Relaxed structures: LuPtBi

In LuPtBi, every Lu atom was replaced by Y or La. Each began in the structure of LuPtBi, and the atoms and the lattice relaxed within its symmetry.

LuPtBi (F-43m), relaxed in RPBE (VASP):
{"group": "F-43m", "cell": {"a": 6.74}, "sites": [["Bi", "4a", 0, 0, 0], ["Lu", "4b", 0, 0, 0.5], ["Pt", "4d", 0.25, 0.25, 0.75]]}

LuPtBi (F-43m), relaxed in LAK (VASP):
{"group": "F-43m", "cell": {"a": 6.724}, "sites": [["Bi", "4a", 0, 0, 0], ["Lu", "4b", 0, 0, 0.5], ["Pt", "4d", 0.25, 0.25, 0.75]]}

LuPtBi (F-43m), relaxed in PBE (CP2K):
{"group": "F-43m", "cell": {"a": 6.701}, "sites": [["Bi", "4a", 0, 0, 0], ["Lu", "4b", 0, 0, 0.5], ["Pt", "4d", 0.25, 0.25, 0.75]]}

YPtBi (F-43m), relaxed in LDA (GPAW):
{"group": "F-43m", "cell": {"a": 6.585}, "sites": [["Bi", "4a", 0, 0, 0], ["Pt", "4d", 0.25, 0.25, 0.75], ["Y", "4b", 0, 0, 0.5]]}

YPtBi (F-43m), relaxed in PBE (CP2K):
{"group": "F-43m", "cell": {"a": 6.762}, "sites": [["Bi", "4a", 0, 0, 0], ["Pt", "4d", 0.25, 0.25, 0.75], ["Y", "4b", 0, 0, 0.5]]}

LaPtBi (F-43m), relaxed in LDA (GPAW):
{"group": "F-43m", "cell": {"a": 6.812}, "sites": [["Bi", "4a", 0, 0, 0], ["La", "4b", 0, 0, 0.5], ["Pt", "4d", 0.25, 0.25, 0.75]]}

LaPtBi (F-43m), relaxed in RPBE (VASP):
{"group": "F-43m", "cell": {"a": 7.025}, "sites": [["Bi", "4a", 0, 0, 0], ["La", "4b", 0, 0, 0.5], ["Pt", "4d", 0.25, 0.25, 0.75]]}

LaPtBi (F-43m), relaxed in LAK (VASP):
{"group": "F-43m", "cell": {"a": 7.067}, "sites": [["Bi", "4a", 0, 0, 0], ["La", "4b", 0, 0, 0.5], ["Pt", "4d", 0.25, 0.25, 0.75]]}

LaPtBi (F-43m), held on the lattice of LuPtBi, relaxed in LDA (GPAW):
{"group": "F-43m", "cell": {"a": 6.514}, "sites": [["Bi", "4a", 0, 0, 0], ["La", "4b", 0, 0, 0.5], ["Pt", "4d", 0.25, 0.25, 0.75]]}

LaPtBi (F-43m), held on the lattice of LuPtBi, relaxed in PBE (CP2K):
{"group": "F-43m", "cell": {"a": 6.701}, "sites": [["Bi", "4a", 0, 0, 0], ["La", "4b", 0, 0, 0.5], ["Pt", "4d", 0.25, 0.25, 0.75]]}
